Relaxed structures from a DFT study of Cd on Al's site in AlF3 (R-3c)

They can include metastable forms and reference structures, such as a clean host or a free molecule. Learned potentials proposed many of the starting structures, and made any amorphous part.

A periodic cell (Al15CdF48, charge -1), relaxed in r2SCAN:
64
Lattice="-4.884 -8.4593 0 -9.768 0 0 -4.884 -2.8198 -8.323" pbc="T T T"
F -14.253 -9.884 -7.263
F -11.161 -8.152 -7.322
F -16.08 -8.09 -7.263
F -13.616 -7.404 -7.266
F -6.891 -5.592 -7.325
F -11.237 -3.175 -7.317
F -8.744 -7.255 -7.228
F -11.676 -5.714 -7.23
F -8.872 -3.948 -7.235
F -9.014 -9.668 -7.122
F -13.629 -4.275 -7.125
F -6.654 -2.973 -7.125
Al -14.649 -8.459 -6.247
Al -9.736 -8.407 -6.209
Al -12.178 -4.279 -6.21
Al -7.381 -4.231 -6.212
F -5.863 -4.562 -5.25
F -10.78 -9.553 -5.24
F -15.684 -9.496 -5.214
F -13.231 -8.838 -5.216
F -15.03 -7.043 -5.216
F -10.255 -7.021 -5.198
F -8.325 -5.373 -5.202
F -10.718 -4.525 -5.198
F -12.648 -2.798 -5.248
F -8.354 -8.683 -5.044
F -13.103 -5.337 -5.039
F -7.833 -2.898 -5.044
Al -14.65 -5.639 -4.164
Al -9.766 -5.64 -4.162
Al -12.207 -1.41 -4.162
Al -7.324 -1.41 -4.162
F -11.7 -8.382 -3.28
F -6.43 -5.941 -3.289
F -11.177 -2.598 -3.281
F -6.883 -8.481 -3.076
F -8.815 -6.755 -3.126
F -13.668 -6.714 -3.076
F -11.207 -5.907 -3.123
F -9.278 -4.258 -3.127
F -4.502 -4.237 -3.111
F -6.3 -2.442 -3.109
F -3.846 -1.784 -3.112
F -8.752 -1.727 -3.084
Al -12.152 -7.049 -2.112
Al -7.354 -6.999 -2.118
Al -9.795 -2.871 -2.115
Al -4.882 -2.82 -2.079
F -12.88 -8.304 -1.198
F -5.901 -7 -1.204
F -10.518 -1.612 -1.2
F -10.66 -7.331 -1.09
F -7.854 -5.565 -1.096
F -10.787 -4.025 -1.098
F -5.914 -3.876 -1.06
F -3.45 -3.191 -1.063
F -5.277 -1.395 -1.063
F -8.293 -8.104 -1.008
F -12.641 -5.686 -1
F -8.369 -3.128 -1.004
Al -12.207 -4.229 -0.001
Al -7.323 -4.23 -0.001
Al -4.881 0 -0.002
Cd 0 0 -0.002

A periodic cell (Al15CdF48, charge +1, atomic moments summing to 1.9 μB), relaxed in r2SCAN:
64
Lattice="-4.884 -8.4593 0 -9.768 0 0 -4.884 -2.8198 -8.323" pbc="T T T"
F -14.253 -9.896 -7.266
F -11.146 -8.176 -7.346
F -16.074 -8.092 -7.269
F -13.602 -7.417 -7.27
F -6.871 -5.583 -7.347
F -11.256 -3.18 -7.347
F -8.743 -7.314 -7.238
F -11.713 -5.692 -7.238
F -8.819 -3.935 -7.242
F -9.033 -9.764 -7.138
F -13.684 -4.219 -7.142
F -6.544 -2.954 -7.117
Al -14.643 -8.468 -6.243
Al -9.771 -8.392 -6.207
Al -12.13 -4.262 -6.207
Al -7.377 -4.286 -6.207
F -15.675 -9.514 -5.202
F -10.778 -9.545 -5.244
F -13.22 -8.836 -5.202
F -15.035 -7.048 -5.207
F -10.281 -7.02 -5.2
F -8.311 -5.414 -5.202
F -5.879 -4.581 -5.237
F -10.687 -4.51 -5.2
F -12.626 -2.815 -5.244
F -8.348 -8.722 -5.123
F -13.13 -5.328 -5.124
F -7.808 -2.887 -5.123
Al -14.643 -5.648 -4.166
Al -9.76 -5.647 -4.165
Al -12.201 -1.417 -4.166
Al -7.317 -1.418 -4.165
F -11.712 -8.408 -3.207
F -6.388 -5.968 -3.207
F -11.17 -2.572 -3.208
F -6.893 -8.478 -3.089
F -8.831 -6.784 -3.13
F -13.642 -6.716 -3.094
F -11.208 -5.881 -3.13
F -9.237 -4.274 -3.132
F -4.483 -4.249 -3.123
F -6.298 -2.461 -3.13
F -3.842 -1.782 -3.129
F -8.741 -1.749 -3.087
Al -12.143 -7.01 -2.124
Al -7.388 -7.031 -2.123
Al -9.747 -2.903 -2.124
Al -4.875 -2.828 -2.088
F -12.974 -8.339 -1.21
F -5.836 -7.079 -1.187
F -10.489 -1.532 -1.194
F -10.701 -7.359 -1.088
F -7.806 -5.602 -1.091
F -10.774 -3.981 -1.093
F -5.915 -3.878 -1.061
F -3.444 -3.203 -1.062
F -5.265 -1.4 -1.065
F -8.263 -8.114 -0.983
F -12.648 -5.712 -0.984
F -8.373 -3.118 -0.985
Al -12.201 -4.238 -0.004
Al -7.317 -4.237 -0.004
Cd -9.761 -0.01 -0.004
Al -4.876 -0.008 -0.004

A periodic cell (Al15CdF48, atomic moments summing to 1 μB), relaxed in r2SCAN:
64
Lattice="-4.884 -8.4593 0 -9.768 0 0 -4.884 -2.8198 -8.323" pbc="T T T"
F -14.255 -9.884 -7.266
F -11.159 -8.16 -7.33
F -16.082 -8.09 -7.265
F -13.614 -7.405 -7.268
F -6.885 -5.585 -7.332
F -11.251 -3.173 -7.332
F -8.748 -7.286 -7.234
F -11.704 -5.696 -7.234
F -8.845 -3.934 -7.235
F -9.036 -9.718 -7.142
F -13.664 -4.229 -7.148
F -6.592 -2.966 -7.137
Al -14.65 -8.459 -6.244
Al -9.757 -8.4 -6.206
Al -12.161 -4.265 -6.208
Al -7.379 -4.253 -6.207
F -10.784 -9.551 -5.247
F -15.683 -9.501 -5.207
F -13.229 -8.832 -5.209
F -15.036 -7.041 -5.21
F -10.273 -7.018 -5.199
F -8.319 -5.39 -5.2
F -5.87 -4.565 -5.246
F -10.707 -4.512 -5.2
F -12.643 -2.8 -5.249
F -8.356 -8.699 -5.082
F -13.123 -5.327 -5.085
F -7.822 -2.889 -5.083
Al -14.65 -5.64 -4.163
Al -9.766 -5.64 -4.163
Al -12.208 -1.41 -4.163
Al -7.324 -1.41 -4.162
F -11.711 -8.391 -3.241
F -6.409 -5.952 -3.242
F -11.175 -2.58 -3.243
F -6.888 -8.478 -3.077
F -8.825 -6.767 -3.125
F -13.662 -6.714 -3.081
F -11.213 -5.89 -3.126
F -9.26 -4.261 -3.127
F -4.495 -4.238 -3.116
F -6.303 -2.448 -3.117
F -3.849 -1.778 -3.119
F -8.748 -1.729 -3.079
Al -12.154 -7.027 -2.119
Al -7.371 -7.014 -2.118
Al -9.775 -2.88 -2.118
Al -4.881 -2.82 -2.081
F -12.941 -8.313 -1.187
F -5.867 -7.049 -1.179
F -10.495 -1.562 -1.182
F -10.687 -7.345 -1.09
F -7.828 -5.583 -1.091
F -10.782 -3.993 -1.091
F -5.917 -3.875 -1.058
F -3.449 -3.19 -1.06
F -5.276 -1.395 -1.06
F -8.28 -8.105 -0.993
F -12.646 -5.694 -0.993
F -8.372 -3.12 -0.995
Al -12.207 -4.23 -0.001
Al -7.323 -4.23 -0.001
Cd -9.765 -0.002 -0.001
Al -4.882 0 -0.001

A periodic cell (Al15CdF48, charge -1), relaxed in HSE06:
64
Lattice="-4.884 -8.4593 0 -9.768 0 0 -4.884 -2.8198 -8.323" pbc="T T T"
F -14.267 -9.884 -7.262
F -16.075 -8.08 -7.263
F -11.155 -8.143 -7.327
F -13.609 -7.417 -7.265
F -6.904 -5.592 -7.328
F -11.238 -3.187 -7.329
F -8.74 -7.268 -7.231
F -11.689 -5.716 -7.23
F -8.869 -3.937 -7.231
F -9.042 -9.679 -7.127
F -13.626 -4.247 -7.128
F -6.631 -2.992 -7.127
Al -14.649 -8.46 -6.247
Al -9.737 -8.413 -6.213
Al -12.182 -4.277 -6.214
Al -7.378 -4.229 -6.213
F -5.868 -4.578 -5.251
F -12.633 -2.794 -5.252
F -15.692 -9.482 -5.213
F -10.793 -9.546 -5.249
F -13.24 -8.852 -5.216
F -15.012 -7.043 -5.216
F -10.243 -7.023 -5.201
F -8.329 -5.361 -5.2
F -10.725 -4.534 -5.2
F -8.361 -8.693 -5.044
F -13.113 -5.326 -5.044
F -7.821 -2.897 -5.044
Al -14.65 -5.64 -4.163
Al -9.766 -5.639 -4.163
Al -12.208 -1.41 -4.163
Al -7.324 -1.41 -4.162
F -11.711 -8.383 -3.281
F -6.42 -5.953 -3.283
F -11.17 -2.585 -3.281
F -6.898 -8.485 -3.074
F -13.664 -6.701 -3.075
F -8.807 -6.745 -3.125
F -11.203 -5.918 -3.125
F -9.288 -4.257 -3.125
F -4.52 -4.236 -3.11
F -6.292 -2.428 -3.109
F -3.84 -1.797 -3.112
F -8.738 -1.733 -3.076
Al -12.154 -7.051 -2.112
Al -7.35 -7.001 -2.113
Al -9.794 -2.866 -2.112
Al -4.882 -2.82 -2.079
F -12.902 -8.286 -1.197
F -5.905 -7.031 -1.2
F -10.489 -1.601 -1.197
F -10.662 -7.342 -1.094
F -7.842 -5.563 -1.096
F -10.792 -4.012 -1.094
F -5.922 -3.863 -1.06
F -3.457 -3.2 -1.063
F -5.264 -1.395 -1.063
F -8.293 -8.092 -0.997
F -12.627 -5.687 -0.998
F -8.376 -3.137 -0.998
Al -12.208 -4.23 -0.001
Al -7.324 -4.23 -0.001
Cd -9.766 0 -0.002
Al -4.882 0 -0.001

A periodic cell (Al15CdF48, net moment 1 μB), relaxed in HSE06:
64
Lattice="-4.884 -8.4593 0 -9.768 0 0 -4.884 -2.8198 -8.323" pbc="T T T"
F -14.271 -9.879 -7.272
F -11.154 -8.169 -7.337
F -16.069 -8.076 -7.274
F -13.605 -7.417 -7.268
F -6.904 -5.589 -7.331
F -11.224 -3.205 -7.321
F -9.08 -9.761 -7.165
F -8.741 -7.332 -7.241
F -11.689 -5.726 -7.221
F -8.804 -3.904 -7.243
F -6.546 -2.991 -7.166
F -13.616 -4.216 -7.131
Al -14.647 -8.458 -6.245
Al -9.771 -8.401 -6.208
Al -12.168 -4.293 -6.202
Al -7.366 -4.259 -6.201
F -5.858 -4.57 -5.265
F -15.685 -9.488 -5.207
F -10.79 -9.539 -5.245
F -13.231 -8.848 -5.211
F -15.015 -7.042 -5.213
F -10.253 -7.023 -5.199
F -8.326 -5.37 -5.203
F -10.711 -4.531 -5.194
F -12.609 -2.811 -5.231
F -8.367 -8.743 -5.121
F -7.783 -2.879 -5.104
F -13.112 -5.335 -5.047
Al -14.649 -5.64 -4.163
Al -9.764 -5.64 -4.163
Al -12.207 -1.41 -4.163
Al -7.323 -1.41 -4.163
F -6.418 -5.944 -3.279
F -11.747 -8.4 -3.222
F -11.162 -2.536 -3.205
F -6.921 -8.469 -3.096
F -13.671 -6.71 -3.062
F -8.817 -6.749 -3.132
F -11.203 -5.91 -3.123
F -9.276 -4.257 -3.128
F -4.515 -4.237 -3.113
F -6.298 -2.431 -3.115
F -3.844 -1.791 -3.12
F -8.74 -1.74 -3.081
Al -12.163 -7.021 -2.125
Al -7.36 -6.987 -2.124
Al -9.758 -2.879 -2.119
Al -4.883 -2.821 -2.082
F -12.983 -8.289 -1.161
F -5.912 -7.064 -1.195
F -10.449 -1.519 -1.162
F -10.725 -7.375 -1.084
F -7.841 -5.553 -1.106
F -10.789 -3.947 -1.086
F -5.925 -3.861 -1.058
F -3.46 -3.203 -1.053
F -5.259 -1.4 -1.055
F -8.306 -8.075 -1.006
F -12.625 -5.689 -0.996
F -8.376 -3.11 -0.989
Cd -14.648 -8.454 -0.001
Al -12.207 -4.23 -0.002
Al -7.323 -4.23 -0.002
Al -4.881 0 -0.002

A periodic cell (Al15CdF48, charge +1, net moment 2 μB), relaxed in HSE06:
64
Lattice="-4.884 -8.4593 0 -9.768 0 0 -4.884 -2.8198 -8.323" pbc="T T T"
F -14.274 -9.894 -7.271
F -11.132 -8.162 -7.344
F -16.063 -8.075 -7.272
F -13.594 -7.436 -7.274
F -6.893 -5.578 -7.343
F -11.251 -3.203 -7.345
F -9.061 -9.792 -7.163
F -8.734 -7.345 -7.238
F -11.744 -5.688 -7.236
F -13.695 -4.179 -7.168
F -8.799 -3.911 -7.24
F -6.51 -2.968 -7.151
Al -14.643 -8.467 -6.241
Al -9.77 -8.391 -6.195
Al -12.13 -4.266 -6.195
Al -7.378 -4.285 -6.195
F -12.613 -2.814 -5.25
F -15.684 -9.498 -5.203
F -10.785 -9.535 -5.249
F -13.228 -8.852 -5.203
F -15.016 -7.047 -5.207
F -10.268 -7.018 -5.2
F -8.318 -5.403 -5.2
F -5.882 -4.591 -5.245
F -10.691 -4.521 -5.2
F -8.36 -8.747 -5.13
F -13.144 -5.306 -5.129
F -7.778 -2.885 -5.13
Al -14.643 -5.647 -4.165
Al -9.759 -5.648 -4.165
Al -12.201 -1.418 -4.165
Al -7.317 -1.418 -4.165
F -11.741 -8.41 -3.201
F -6.375 -5.989 -3.201
F -11.159 -2.548 -3.201
F -6.905 -8.481 -3.08
F -8.827 -6.774 -3.131
F -13.637 -6.704 -3.085
F -11.201 -5.892 -3.13
F -9.25 -4.277 -3.131
F -4.503 -4.248 -3.124
F -6.291 -2.443 -3.128
F -8.734 -1.759 -3.082
F -3.834 -1.797 -3.128
Al -12.141 -7.01 -2.136
Al -7.389 -7.029 -2.135
Al -9.749 -2.904 -2.135
Al -4.875 -2.828 -2.09
F -13.008 -8.326 -1.179
F -5.824 -7.116 -1.162
F -10.458 -1.502 -1.167
F -10.719 -7.384 -1.091
F -7.775 -5.607 -1.094
F -10.785 -3.95 -1.093
F -5.925 -3.859 -1.057
F -3.455 -3.22 -1.058
F -5.245 -1.401 -1.06
F -8.268 -8.092 -0.986
F -12.625 -5.717 -0.988
F -8.387 -3.132 -0.987
Al -12.201 -4.238 -0.004
Al -7.317 -4.237 -0.004
Cd -9.761 -0.009 -0.004
Al -4.875 -0.008 -0.004

A periodic cell (Al15CdF48, net moment 1 μB), relaxed in HSE06:
64
Lattice="-4.884 -8.4593 0 -9.768 0 0 -4.884 -2.8198 -8.323" pbc="T T T"
F -14.283 -9.883 -7.271
F -16.068 -8.067 -7.266
F -11.142 -8.12 -7.324
F -13.604 -7.433 -7.271
F -6.897 -5.581 -7.337
F -11.24 -3.194 -7.336
F -8.726 -7.277 -7.22
F -11.754 -5.683 -7.234
F -13.668 -4.18 -7.157
F -8.819 -3.901 -7.232
F -6.548 -2.989 -7.152
F -9.06 -9.689 -7.12
Al -14.652 -8.459 -6.244
Al -9.736 -8.392 -6.199
Al -12.162 -4.254 -6.203
Al -7.372 -4.261 -6.207
F -12.631 -2.794 -5.257
F -15.695 -9.479 -5.21
F -10.796 -9.512 -5.231
F -13.243 -8.853 -5.209
F -15.011 -7.04 -5.209
F -10.252 -7.012 -5.195
F -8.325 -5.367 -5.195
F -5.88 -4.586 -5.244
F -10.718 -4.531 -5.204
F -8.36 -8.697 -5.051
F -13.144 -5.298 -5.099
F -7.777 -2.883 -5.108
Al -14.65 -5.64 -4.162
Al -9.766 -5.64 -4.163
Al -12.208 -1.41 -4.163
Al -7.324 -1.41 -4.163
F -11.17 -2.582 -3.275
F -11.755 -8.396 -3.217
F -6.389 -5.981 -3.228
F -6.899 -8.485 -3.067
F -13.652 -6.694 -3.08
F -8.814 -6.748 -3.122
F -11.207 -5.912 -3.131
F -9.279 -4.268 -3.132
F -4.521 -4.24 -3.116
F -6.289 -2.427 -3.117
F -8.736 -1.766 -3.094
F -3.836 -1.8 -3.115
Al -12.158 -7.018 -2.118
Al -7.371 -7.024 -2.122
Al -9.796 -2.888 -2.127
Al -4.88 -2.82 -2.081
F -12.98 -8.29 -1.17
F -5.865 -7.094 -1.167
F -10.474 -1.593 -1.204
F -10.711 -7.378 -1.094
F -7.781 -5.595 -1.092
F -10.805 -4.003 -1.106
F -5.928 -3.847 -1.054
F -3.463 -3.213 -1.059
F -5.248 -1.396 -1.054
F -8.29 -8.085 -0.989
F -12.633 -5.699 -0.988
F -8.39 -3.159 -1.002
Cd -4.885 -8.458 -0.003
Al -12.207 -4.23 -0.001
Al -7.324 -4.23 -0.002
Al -4.881 0 -0.001

A periodic cell (Al15CdF48, net moment 1 μB), relaxed in DD-RSH-CAM:
64
Lattice="-4.884 -8.4593 0 -9.768 0 0 -4.884 -2.8198 -8.323" pbc="T T T"
F -6.987 -5.558 -7.364
F -14.413 -9.88 -7.276
F -16.006 -7.956 -7.269
F -11.081 -8.039 -7.343
F -13.542 -7.544 -7.274
F -11.18 -3.301 -7.341
F -8.661 -7.356 -7.196
F -11.853 -5.702 -7.211
F -8.745 -3.792 -7.226
F -6.435 -3.064 -7.184
F -9.183 -9.705 -7.113
F -13.609 -4.063 -7.144
Al -14.651 -8.459 -6.244
Al -9.741 -8.389 -6.194
Al -12.166 -4.262 -6.197
Al -7.362 -4.261 -6.209
F -5.913 -4.682 -5.274
F -12.522 -2.78 -5.273
F -15.761 -9.365 -5.212
F -10.861 -9.414 -5.234
F -13.307 -8.967 -5.21
F -14.878 -7.039 -5.211
F -10.163 -7.007 -5.193
F -8.369 -5.282 -5.205
F -10.765 -4.609 -5.195
F -13.183 -5.204 -5.064
F -7.642 -2.887 -5.115
F -8.426 -8.787 -5.039
Al -14.65 -5.64 -4.162
Al -9.765 -5.64 -4.163
Al -12.208 -1.41 -4.163
Al -7.324 -1.41 -4.163
F -6.349 -6.075 -3.262
F -11.106 -2.492 -3.287
F -11.889 -8.392 -3.21
F -7.009 -8.5 -3.053
F -8.765 -6.671 -3.13
F -13.618 -6.597 -3.052
F -11.161 -5.997 -3.121
F -9.368 -4.272 -3.132
F -4.654 -4.24 -3.114
F -6.224 -2.312 -3.115
F -8.67 -1.865 -3.091
F -3.771 -1.914 -3.114
Al -12.169 -7.018 -2.117
Al -7.364 -7.017 -2.128
Al -9.791 -2.89 -2.132
Al -4.88 -2.82 -2.081
F -5.922 -7.216 -1.181
F -10.35 -1.575 -1.212
F -13.096 -8.216 -1.142
F -10.786 -7.487 -1.099
F -7.679 -5.577 -1.114
F -10.871 -3.923 -1.129
F -5.99 -3.735 -1.052
F -3.526 -3.323 -1.057
F -8.352 -7.979 -0.985
F -12.544 -5.722 -0.961
F -8.451 -3.24 -0.982
F -5.119 -1.399 -1.049
Cd -4.889 -8.457 0
Al -12.208 -4.23 -0.001
Al -7.324 -4.23 -0.001
Al -4.881 0 -0.001

A periodic cell (Al15CdF48, charge -1), relaxed in DD-RSH-CAM:
64
Lattice="-4.884 -8.4593 0 -9.768 0 0 -4.884 -2.8198 -8.323" pbc="T T T"
F -11.201 -3.284 -7.352
F -14.401 -9.881 -7.268
F -11.091 -8.061 -7.349
F -16.005 -7.967 -7.268
F -13.546 -7.535 -7.271
F -7.009 -5.577 -7.349
F -8.671 -7.347 -7.201
F -11.792 -5.737 -7.198
F -8.837 -3.838 -7.199
F -9.133 -9.695 -7.09
F -13.595 -4.16 -7.092
F -6.572 -3.064 -7.092
Al -14.649 -8.459 -6.245
Al -9.742 -8.406 -6.199
Al -12.174 -4.276 -6.201
Al -7.382 -4.236 -6.2
F -10.864 -9.452 -5.26
F -5.916 -4.685 -5.26
F -12.516 -2.781 -5.261
F -15.76 -9.363 -5.215
F -13.309 -8.971 -5.218
F -14.874 -7.043 -5.218
F -10.162 -7.019 -5.195
F -8.373 -5.292 -5.194
F -10.763 -4.606 -5.194
F -8.426 -8.78 -5.022
F -13.156 -5.226 -5.021
F -7.715 -2.909 -5.022
Al -14.65 -5.64 -4.163
Al -9.766 -5.639 -4.163
Al -12.208 -1.41 -4.163
Al -7.324 -1.41 -4.162
F -11.817 -8.37 -3.304
F -6.376 -6.052 -3.305
F -11.106 -2.5 -3.303
F -7.016 -8.498 -3.063
F -8.77 -6.673 -3.131
F -13.616 -6.593 -3.065
F -11.16 -5.986 -3.132
F -9.37 -4.26 -3.13
F -4.657 -4.236 -3.108
F -6.222 -2.309 -3.108
F -3.771 -1.917 -3.111
F -8.668 -1.827 -3.066
Al -12.15 -7.044 -2.126
Al -7.357 -7.002 -2.126
Al -9.789 -2.872 -2.125
Al -4.882 -2.82 -2.08
F -12.961 -8.215 -1.233
F -5.936 -7.118 -1.236
F -10.398 -1.585 -1.233
F -10.694 -7.441 -1.127
F -7.739 -5.543 -1.127
F -10.86 -3.933 -1.125
F -5.985 -3.745 -1.054
F -3.526 -3.313 -1.058
F -5.13 -1.399 -1.058
F -8.33 -7.994 -0.973
F -12.522 -5.702 -0.976
F -8.441 -3.22 -0.976
Al -12.208 -4.23 -0.001
Al -7.324 -4.23 -0.001
Cd -9.765 -0.002 -0.003
Al -4.882 0 -0.001

A periodic cell (Al15CdF48, net moment 1 μB), relaxed in DD-RSH-CAM:
64
Lattice="-4.884 -8.4593 0 -9.768 0 0 -4.884 -2.8198 -8.323" pbc="T T T"
F -11.086 -8.088 -7.362
F -14.41 -9.876 -7.276
F -16 -7.96 -7.277
F -13.54 -7.538 -7.274
F -7.021 -5.582 -7.341
F -11.172 -3.308 -7.334
F -9.211 -9.796 -7.17
F -8.671 -7.432 -7.225
F -11.795 -5.746 -7.191
F -8.756 -3.794 -7.221
F -6.449 -3.095 -7.169
F -13.571 -4.119 -7.101
Al -14.648 -8.458 -6.244
Al -9.767 -8.406 -6.207
Al -12.156 -4.293 -6.187
Al -7.365 -4.254 -6.198
F -10.86 -9.444 -5.262
F -5.901 -4.675 -5.281
F -15.754 -9.368 -5.208
F -13.303 -8.968 -5.211
F -14.877 -7.043 -5.213
F -10.148 -7.022 -5.204
F -8.368 -5.278 -5.192
F -10.752 -4.611 -5.187
F -12.484 -2.802 -5.237
F -8.434 -8.848 -5.112
F -7.662 -2.886 -5.091
F -13.157 -5.235 -5.029
Al -14.648 -5.639 -4.163
Al -9.765 -5.639 -4.163
Al -12.206 -1.41 -4.163
Al -7.323 -1.41 -4.163
F -6.372 -6.044 -3.298
F -11.867 -8.393 -3.235
F -11.096 -2.431 -3.215
F -7.045 -8.477 -3.09
F -8.779 -6.667 -3.14
F -11.161 -6 -3.135
F -9.381 -4.256 -3.122
F -4.652 -4.237 -3.113
F -6.226 -2.311 -3.115
F -3.775 -1.912 -3.119
F -8.669 -1.835 -3.065
F -13.628 -6.604 -3.045
Al -12.163 -7.025 -2.129
Al -7.374 -6.986 -2.14
Al -9.763 -2.872 -2.118
Al -4.882 -2.821 -2.082
F -13.08 -8.183 -1.158
F -5.959 -7.161 -1.227
F -10.318 -1.482 -1.155
F -10.773 -7.485 -1.106
F -7.733 -5.534 -1.136
F -10.858 -3.848 -1.102
F -5.989 -3.742 -1.053
F -5.12 -1.403 -1.051
F -8.357 -7.97 -0.993
F -12.509 -5.698 -0.985
F -3.529 -3.32 -1.049
F -8.443 -3.192 -0.965
Al -12.206 -4.229 -0.002
Al -7.323 -4.229 -0.002
Cd -9.766 -0.008 -0.004
Al -4.881 0 -0.002

A periodic cell (Al15CdF48, charge +1, net moment 2 μB), relaxed in DD-RSH-CAM:
64
Lattice="-4.884 -8.4593 0 -9.768 0 0 -4.884 -2.8198 -8.323" pbc="T T T"
F -11.063 -8.072 -7.36
F -7.008 -5.565 -7.359
F -11.206 -3.309 -7.36
F -14.418 -9.892 -7.277
F -15.989 -7.952 -7.279
F -13.525 -7.562 -7.281
F -9.16 -9.816 -7.179
F -8.661 -7.449 -7.215
F -11.871 -5.699 -7.213
F -13.667 -4.081 -7.181
F -8.746 -3.795 -7.217
F -6.444 -3.046 -7.172
Al -14.643 -8.467 -6.244
Al -9.767 -8.389 -6.189
Al -12.128 -4.27 -6.188
Al -7.383 -4.284 -6.187
F -10.852 -9.451 -5.274
F -5.921 -4.692 -5.271
F -12.505 -2.798 -5.275
F -15.759 -9.373 -5.207
F -13.3 -8.979 -5.209
F -14.87 -7.045 -5.212
F -10.171 -7.019 -5.196
F -8.367 -5.319 -5.196
F -10.741 -4.606 -5.196
F -8.436 -8.849 -5.106
F -13.194 -5.19 -5.106
F -7.651 -2.9 -5.107
Al -14.644 -5.648 -4.165
Al -9.759 -5.648 -4.165
Al -12.201 -1.418 -4.165
Al -7.318 -1.418 -4.165
F -11.868 -8.395 -3.224
F -6.325 -6.104 -3.226
F -11.083 -2.446 -3.224
F -7.014 -8.497 -3.056
F -8.777 -6.69 -3.134
F -13.598 -6.603 -3.061
F -11.152 -5.978 -3.133
F -9.348 -4.277 -3.134
F -4.649 -4.25 -3.119
F -6.219 -2.316 -3.122
F -3.76 -1.923 -3.124
F -8.667 -1.844 -3.057
Al -12.138 -7.012 -2.142
Al -7.389 -7.025 -2.142
Al -9.752 -2.907 -2.142
Al -4.875 -2.828 -2.086
F -13.074 -8.25 -1.157
F -5.855 -7.215 -1.15
F -10.358 -1.48 -1.152
F -10.773 -7.5 -1.114
F -7.649 -5.595 -1.117
F -10.858 -3.846 -1.115
F -3.529 -3.342 -1.051
F -5.1 -1.403 -1.054
F -8.313 -7.986 -0.97
F -12.511 -5.729 -0.972
F -5.995 -3.733 -1.05
F -8.456 -3.223 -0.971
Cd -14.635 -8.459 -0.006
Al -12.202 -4.238 -0.004
Al -7.318 -4.238 -0.004
Al -4.876 -0.008 -0.004
